RbK2P (Fm-3m)

The starting structure is a calculated one from the Alexandria database (agm002178545).

We optimised the atoms and lattice with plane-wave r2SCAN in VASP, keeping the symmetry. For comparison we relaxed it with PBEsol (Quantum ESPRESSO).

Computing times, on virtual CPUs of a shared Intel Xeon server
Method | k-points | One run
r2SCAN (VASP) | 6×6×6 | not given
PBEsol (Quantum ESPRESSO) | 6×6×6 | 2.3 min on 1 CPU
r2SCAN+D3(BJ) (GPAW) | 6×6×6 | not given
HSE06 (Quantum ESPRESSO) | 4×4×4 | 4.5 min on 6 CPUs
DD-RSH-CAM (VASP) | 4×4×4 | not given
One run is the wall time to compute the 4-atom cell from scratch, at fixed geometry with those k-points, plus any analysis of its bands, orbitals and charges, which differs between methods. One run of DD-RSH-CAM (VASP) leaves out the run for its permittivity.

The formation energy's elemental references include orthorhombic P. A mobility here is the drift mobility that phonons alone allow, with no impurities, defects or alloy disorder; a Hall mobility can be 0.6 to 2 times that. It is from the Boltzmann equation at the r2SCAN geometry, with bands fitted to a separate HSE06 run and spin–orbit coupling added. The phonons and couplings are PBEsol's, as the program for them takes no meta-GGA. The phonons are adjusted to match the speeds of sound and zone-centre vibrations of r2SCAN (VASP), and PBEsol's permittivity is lowered by a rule tuned to measured ones. In tests with r2SCAN the mobility was 0.7 to 1.2 times the highest measured one for the purest crystals (Si, Ge, GaAs and InP). Across 33 crystals this ratio was typically 1.3, as it was with PBEsol, and between 0.8 and 5 in four cases out of five. A change of under about 10% can be numerical.

data_RbK2P
_symmetry_space_group_name_H-M 'Fm-3m'
_symmetry_Int_Tables_number 225
_cell_length_a 7.991
_cell_length_b 7.991
_cell_length_c 7.991
_cell_angle_alpha 90
_cell_angle_beta 90
_cell_angle_gamma 90
loop_
_atom_site_label
_atom_site_fract_x
_atom_site_fract_y
_atom_site_fract_z
P1 0 0 0.5
K1 0.25 0.25 0.25
Rb1 0 0 0

At 0 K, r2SCAN finds no imaginary vibration at the zone centre.

Property | r2SCAN | PBEsol
Band gap (eV) | 1.51 | 1.01
Formation energy (eV/atom) | −0.308 | −0.179
Volume per atom (Å³) | 31.89 | 30.89
Electron mobility at 300 K (mean over directions), in cm²/(V s) | 157 | n/a

In r2SCAN the gap is indirect; the valence edge is mainly P p; the conduction edge is mainly P s, K s and Rb s.